Relaxed structures: Ga8N5P3

Biaxial strain was applied to Ga8N5P3 in the (0001) plane. Positive strain is tensile. Indices refer to the conventional cell of the ordered crystal (P3m1). The atoms and the rest of the lattice relaxed, so that the only stress is the imposed one.

Ga8N5P3 (P3m1), -1.5% biaxial strain in the (0001) plane, relaxed in PBE (VASP):
{"group": "P3m1", "cell": {"a": 3.413, "c": 23.051}, "sites": [["Ga", "1a", 0, 0, 0.0903], ["Ga", "1a", 0, 0, 0.3883], ["Ga", "1a", 0, 0, 0.6466], ["Ga", "1a", 0, 0, 0.8687], ["Ga", "1c", "2/3", "1/3", 0.2406], ["Ga", "1c", "2/3", "1/3", 0.5356], ["Ga", "1c", "2/3", "1/3", 0.7578], ["Ga", "1c", "2/3", "1/3", 0.9795], ["N", "1a", 0, 0, 0.7322], ["N", "1a", 0, 0, 0.9548], ["N", "1c", "2/3", "1/3", 0.0658], ["N", "1c", "2/3", "1/3", 0.6208], ["N", "1c", "2/3", "1/3", 0.8436], ["P", "1a", 0, 0, 0.1944], ["P", "1a", 0, 0, 0.489], ["P", "1c", "2/3", "1/3", 0.3419]]}

Ga8N5P3 (P3m1), +1.5% biaxial strain in the (0001) plane, relaxed in PBE (VASP):
{"group": "P3m1", "cell": {"a": 3.517, "c": 22.701}, "sites": [["Ga", "1a", 0, 0, 0.0903], ["Ga", "1a", 0, 0, 0.3868], ["Ga", "1a", 0, 0, 0.646], ["Ga", "1a", 0, 0, 0.8684], ["Ga", "1c", "2/3", "1/3", 0.2394], ["Ga", "1c", "2/3", "1/3", 0.5342], ["Ga", "1c", "2/3", "1/3", 0.7573], ["Ga", "1c", "2/3", "1/3", 0.9792], ["N", "1a", 0, 0, 0.7327], ["N", "1a", 0, 0, 0.9554], ["N", "1c", "2/3", "1/3", 0.0663], ["N", "1c", "2/3", "1/3", 0.6211], ["N", "1c", "2/3", "1/3", 0.8442], ["P", "1a", 0, 0, 0.1958], ["P", "1a", 0, 0, 0.4898], ["P", "1c", "2/3", "1/3", 0.3429]]}

Ga8N5P3 (P3m1), +3% biaxial strain in the (0001) plane, relaxed in PBE (VASP):
{"group": "P3m1", "cell": {"a": 3.569, "c": 22.523}, "sites": [["Ga", "1a", 0, 0, 0.0903], ["Ga", "1a", 0, 0, 0.386], ["Ga", "1a", 0, 0, 0.6458], ["Ga", "1a", 0, 0, 0.8681], ["Ga", "1c", "2/3", "1/3", 0.2388], ["Ga", "1c", "2/3", "1/3", 0.5335], ["Ga", "1c", "2/3", "1/3", 0.757], ["Ga", "1c", "2/3", "1/3", 0.9791], ["N", "1a", 0, 0, 0.733], ["N", "1a", 0, 0, 0.9556], ["N", "1c", "2/3", "1/3", 0.0665], ["N", "1c", "2/3", "1/3", 0.6215], ["N", "1c", "2/3", "1/3", 0.8444], ["P", "1a", 0, 0, 0.1965], ["P", "1a", 0, 0, 0.4904], ["P", "1c", "2/3", "1/3", 0.3435]]}

Ga8N5P3 (P3m1), +3% biaxial strain in the (0001) plane, other dimensions held, relaxed in PBE (VASP):
{"group": "P3m1", "cell": {"a": 3.569, "c": 22.887}, "sites": [["Ga", "1a", 0, 0, 0.0905], ["Ga", "1a", 0, 0, 0.3865], ["Ga", "1a", 0, 0, 0.6461], ["Ga", "1a", 0, 0, 0.8685], ["Ga", "1c", "2/3", "1/3", 0.2391], ["Ga", "1c", "2/3", "1/3", 0.5339], ["Ga", "1c", "2/3", "1/3", 0.7574], ["Ga", "1c", "2/3", "1/3", 0.9794], ["N", "1a", 0, 0, 0.7325], ["N", "1a", 0, 0, 0.9553], ["N", "1c", "2/3", "1/3", 0.0662], ["N", "1c", "2/3", "1/3", 0.6208], ["N", "1c", "2/3", "1/3", 0.8439], ["P", "1a", 0, 0, 0.1965], ["P", "1a", 0, 0, 0.4902], ["P", "1c", "2/3", "1/3", 0.3434]]}
